Relaxed structures: Au3Sn2Sb2

In Au3Sn2Sb2, one Au atom in 12 (7-fold site) was replaced by Li, Pd or Ag. All runs used one cell of 28 atoms, in which the atoms and the lattice relaxed.

Au3Sn2Sb2 (C2/m), relaxed in r2SCAN:
{"group": "C2/m", "cell": {"a": 12.888, "b": 4.409, "c": 7.215, "beta": 123.49}, "sites": [["Au", "2a", 0, 0, 0], ["Au", "4i", 0.2256, 0.5, 0.7131], ["Sb", "4i", 0.1054, 0, 0.4656], ["Sn", "4i", 0.1395, 0.5, 0.992]]}

Au3Sn2Sb2 (C2/m), relaxed in HSE06:
{"group": "C2/m", "cell": {"a": 12.759, "b": 4.435, "c": 7.204, "beta": 123.41}, "sites": [["Au", "2a", 0, 0, 0], ["Au", "4i", 0.2242, 0.5, 0.7377], ["Sb", "4i", 0.1027, 0, 0.7393], ["Sn", "4i", 0.14, 0.5, 0.287]]}

Li substituting for Au (7-fold site) in Au3Sn2Sb2 (C2/m), 1 in 12, relaxed in r2SCAN:
28
Lattice="-4.0318 -4.4205 5.9385 4.0318 -4.4205 -5.9385 8.8831 -4.4205 5.9893" pbc="T T T"
Sb 3.342 -4.421 -3.141
Sb 7.004 -6.618 -2.763
Au 4.085 -6.606 -1.706
Au 6.461 -6.715 0.003
Sn 1.866 -6.612 -0.007
Au 0.039 -4.421 -0.045
Sn 1.866 -2.229 -0.007
Au 0.112 -8.841 0.087
Sn 4.513 -8.841 0.14
Sn 4.668 -4.421 0.072
Au 8.865 -6.609 1.703
Au 2.427 -4.421 1.746
Li 2.097 -8.841 1.889
Sb 5.931 -6.623 2.778
Sb -0.456 -4.421 2.76
Sb 9.324 -8.841 3.187
Sb 2.972 -6.643 3.175
Au 0.053 -6.655 4.232
Au 6.431 -8.841 4.262
Au 6.624 -4.421 4.267
Sn 4.281 -4.421 5.822
Sn 4.229 -8.841 5.92
Au 2.429 -6.546 5.942
Sn 7.092 -11.032 6.017
Sn 7.092 -6.651 6.017
Au 4.833 -6.652 7.641
Sb 1.899 -6.638 8.716
Sb 5.403 -8.841 9.153

Li substituting for Au (7-fold site) in Au3Sn2Sb2 (C2/m), 1 in 12, relaxed in PBEsol:
28
Lattice="-4.0009 -4.3659 5.912 4.0009 -4.3659 -5.912 8.796 -4.3659 5.9498" pbc="T T T"
Sb 3.296 -4.366 -3.144
Sb 6.929 -6.535 -2.746
Au 4.116 -6.511 -1.714
Sn 1.862 -6.542 -0.09
Au 0.041 -4.366 -0.052
Sn 1.862 -2.19 -0.09
Au 6.391 -6.643 0.003
Au 0.108 -8.732 0.089
Sn 4.633 -4.366 0.135
Sn 4.452 -8.732 0.221
Au 8.715 -6.516 1.682
Au 2.359 -4.366 1.713
Li 2.034 -8.732 1.881
Sb -0.407 -4.366 2.729
Sb 5.912 -6.539 2.759
Sb 9.181 -8.732 3.161
Sb 2.928 -6.562 3.166
Au 0.115 -6.587 4.198
Au 6.416 -8.732 4.258
Au 6.613 -4.366 4.252
Sn 4.238 -4.366 5.698
Sn 4.16 -8.732 5.803
Au 2.39 -6.454 5.915
Sn 7.018 -10.899 6.069
Sn 7.018 -6.564 6.069
Au 4.714 -6.582 7.594
Sb 1.912 -6.558 8.671
Sb 5.344 -8.732 9.116

Li substituting for Au (7-fold site) in Au3Sn2Sb2 (C2/m), 1 in 12, relaxed in HSE06:
28
Lattice="-4.0833 -4.4529 5.87 4.0833 -4.4529 -5.87 8.8733 -4.4529 5.8367" pbc="T T T"
Sb 3.368 -4.453 -3.112
Sb 7.076 -6.672 -2.777
Au 4.111 -6.663 -1.721
Au 6.482 -6.762 -0.038
Sn 1.867 -6.662 -0.021
Au 0.03 -4.453 -0.041
Sn 4.684 -4.453 0.03
Sn 1.867 -2.244 -0.021
Au 0.115 -8.906 0.07
Sn 4.528 -8.906 0.131
Au 8.88 -6.664 1.637
Au 2.421 -4.453 1.703
Li 2.078 -8.906 1.904
Sb 5.918 -6.677 2.702
Sb -0.512 -4.453 2.722
Sb 9.365 -8.906 3.072
Sb 2.992 -6.687 3.093
Au 6.422 -8.906 4.149
Au 0.028 -6.696 4.149
Au 6.617 -4.453 4.132
Sn 4.246 -4.453 5.673
Sn 4.201 -8.906 5.801
Au 2.398 -6.597 5.832
Sn 7.075 -11.116 5.884
Sn 7.075 -6.696 5.884
Au 4.796 -6.695 7.507
Sb 1.835 -6.682 8.572
Sb 5.394 -8.906 8.961

Pd substituting for Au (7-fold site) in Au3Sn2Sb2 (C2/m), 1 in 12, relaxed in r2SCAN:
28
Lattice="-3.9665 -4.3929 5.9584 3.9665 -4.3929 -5.9584 8.8788 -4.3929 6.1011" pbc="T T T"
Sb 3.568 -4.393 -3.193
Sb 6.909 -6.487 -2.746
Au 4.028 -6.587 -1.65
Sn 1.83 -6.604 0.033
Au 0.038 -4.393 0.001
Sn 1.83 -2.182 0.033
Au 6.413 -6.609 0.056
Sn 4.586 -4.393 0.128
Sn 4.509 -8.786 0.201
Pd 2.245 -8.786 1.717
Au 8.805 -6.597 1.804
Au 2.4 -4.393 1.842
Sb 5.935 -6.601 2.846
Sb -0.458 -4.393 2.802
Sb 2.942 -6.691 3.212
Sb 9.406 -8.786 3.301
Au 6.534 -8.786 4.342
Au 0.061 -6.591 4.308
Au 6.489 -4.393 4.325
Sn 4.277 -8.786 5.975
Au 2.446 -6.569 6.014
Sn 4.269 -4.393 5.98
Sn 7.071 -10.979 6.119
Sn 7.071 -6.593 6.119
Au 4.839 -6.582 7.762
Sb 1.968 -6.578 8.804
Sb 5.421 -8.786 9.24
Au 4.904 -8.786 12.001

Pd substituting for Au (7-fold site) in Au3Sn2Sb2 (C2/m), 1 in 12, relaxed in PBEsol:
28
Lattice="-3.9423 -4.3467 5.9404 3.9423 -4.3467 -5.9404 8.783 -4.3467 6.055" pbc="T T T"
Sb 3.559 -4.347 -3.203
Sb 6.817 -6.413 -2.741
Au 4.046 -6.517 -1.655
Sn 1.823 -6.539 -0.035
Au 6.352 -6.539 0.045
Au 0.042 -4.347 0.006
Sn 1.823 -2.155 -0.035
Sn 4.484 -8.693 0.249
Sn 4.544 -4.347 0.182
Pd 2.203 -8.693 1.692
Au 8.661 -6.531 1.774
Au 2.326 -4.347 1.821
Sb 5.89 -6.533 2.818
Sb -0.45 -4.347 2.782
Sb 2.875 -6.627 3.199
Sb 9.287 -8.693 3.279
Au 6.515 -8.693 4.319
Au 0.104 -6.523 4.286
Au 6.473 -4.347 4.298
Sn 4.223 -8.693 5.868
Sn 4.22 -4.347 5.875
Au 2.41 -6.501 5.985
Sn 6.987 -10.863 6.15
Sn 6.987 -6.524 6.15
Au 4.719 -6.509 7.714
Sb 1.948 -6.507 8.759
Sb 5.313 -8.693 9.192
Au 4.836 -8.693 11.937

Pd substituting for Au (7-fold site) in Au3Sn2Sb2 (C2/m), 1 in 12, relaxed in HSE06:
28
Lattice="-4.0154 -4.4251 5.8914 4.0154 -4.4251 -5.8914 8.8682 -4.4251 5.9526" pbc="T T T"
Sb 3.597 -4.425 -3.166
Sb 6.97 -6.535 -2.748
Au 4.047 -6.642 -1.664
Sn 1.836 -6.663 0.027
Au 6.429 -6.657 0.021
Au 0.051 -4.425 -0.008
Sn 1.836 -2.187 0.027
Sn 4.596 -4.425 0.097
Sn 4.518 -8.85 0.182
Pd 2.246 -8.85 1.687
Au 8.82 -6.65 1.736
Au 2.39 -4.425 1.813
Sb 5.902 -6.651 2.776
Sb -0.518 -4.425 2.761
Sb 2.954 -6.74 3.143
Sb 9.472 -8.85 3.179
Au 6.541 -8.85 4.219
Au 0.032 -6.633 4.227
Au 6.469 -4.425 4.206
Sn 4.255 -8.85 5.854
Au 2.414 -6.619 5.912
Sn 4.239 -4.425 5.865
Sn 7.057 -11.058 5.98
Sn 7.057 -6.643 5.98
Au 4.804 -6.626 7.627
Sb 1.886 -6.625 8.668
Sb 5.402 -8.85 9.05
Au 4.837 -8.85 11.775

Ag substituting for Au (7-fold site) in Au3Sn2Sb2 (C2/m), 1 in 12, relaxed in r2SCAN:
28
Lattice="-4.0317 -4.4198 5.9793 4.0317 -4.4198 -5.9793 8.8863 -4.4198 6.0318" pbc="T T T"
Sb 3.436 -4.42 -3.177
Sb 6.992 -6.655 -2.752
Au 4.07 -6.62 -1.712
Au 0.037 -8.84 0.033
Au 6.46 -6.657 0.027
Sn 1.835 -6.607 -0.042
Sn 1.835 -2.233 -0.042
Sn 4.607 -8.84 0.064
Sn 4.638 -4.42 0.061
Au 8.858 -6.619 1.746
Au 2.402 -4.42 1.728
Ag 2.349 -8.84 1.765
Sb 5.935 -6.624 2.815
Sb -0.498 -4.42 2.785
Sb 9.371 -8.84 3.235
Sb 2.961 -6.604 3.228
Au 6.458 -8.84 4.3
Au 0.038 -6.639 4.267
Au 6.548 -4.42 4.304
Sn 4.275 -4.42 5.941
Sn 4.246 -8.84 5.972
Au 8.886 -8.84 6.015
Au 2.428 -6.602 6.006
Sn 7.062 -11.042 6.067
Sn 7.062 -6.637 6.067
Au 4.827 -6.64 7.725
Sb 1.903 -6.635 8.794
Sb 5.388 -8.84 9.224

Ag substituting for Au (7-fold site) in Au3Sn2Sb2 (C2/m), 1 in 12, relaxed in PBEsol:
28
Lattice="-3.989 -4.3713 5.9657 3.989 -4.3713 -5.9657 8.7718 -4.3713 6.0044" pbc="T T T"
Sb 3.429 -4.371 -3.182
Sb 6.882 -6.577 -2.747
Au 4.08 -6.546 -1.709
Sn 1.818 -6.546 -0.116
Sn 1.818 -2.197 -0.116
Au 0.03 -8.743 0.031
Au 6.378 -6.582 0.018
Sn 4.543 -8.743 0.135
Sn 4.578 -4.371 0.13
Au 8.683 -6.544 1.732
Au 2.311 -4.371 1.712
Ag 2.271 -8.743 1.754
Sb 5.9 -6.551 2.793
Sb -0.455 -4.371 2.764
Sb 9.225 -8.743 3.219
Sb 2.893 -6.537 3.219
Au 6.434 -8.743 4.29
Au 0.091 -6.567 4.256
Au 6.511 -4.371 4.292
Sn 4.214 -4.371 5.846
Sn 4.185 -8.743 5.873
Au 8.774 -8.743 5.983
Au 2.389 -6.532 5.983
Sn 6.963 -10.923 6.121
Sn 6.963 -6.562 6.121
Au 4.694 -6.57 7.697
Sb 1.911 -6.563 8.759
Sb 5.29 -8.743 9.202

Ag substituting for Au (7-fold site) in Au3Sn2Sb2 (C2/m), 1 in 12, relaxed in HSE06:
28
Lattice="-4.0972 -4.4516 5.9148 4.0972 -4.4516 -5.9148 8.8819 -4.4516 5.8664" pbc="T T T"
Sb 3.449 -4.452 -3.149
Sb 7.085 -6.718 -2.765
Au 4.098 -6.671 -1.732
Sn 1.841 -6.656 -0.055
Sn 1.841 -2.248 -0.055
Au 0.036 -8.903 0.026
Sn 4.63 -8.903 0.03
Au 6.489 -6.706 -0.022
Sn 4.66 -4.452 0.012
Au 8.892 -6.67 1.665
Au 2.405 -4.452 1.682
Ag 2.348 -8.903 1.757
Sb 5.914 -6.674 2.73
Sb -0.559 -4.452 2.75
Sb 9.417 -8.903 3.11
Sb 2.988 -6.637 3.15
Au 6.449 -8.903 4.172
Au 0.001 -6.684 4.183
Au 6.545 -4.452 4.165
Sn 4.22 -8.903 5.846
Sn 4.246 -4.452 5.806
Sn 7.047 -11.123 5.914
Au 8.876 -8.903 5.855
Sn 7.047 -6.684 5.914
Au 2.392 -6.649 5.893
Au 4.795 -6.685 7.58
Sb 1.816 -6.681 8.645
Sb 5.379 -8.903 9.025
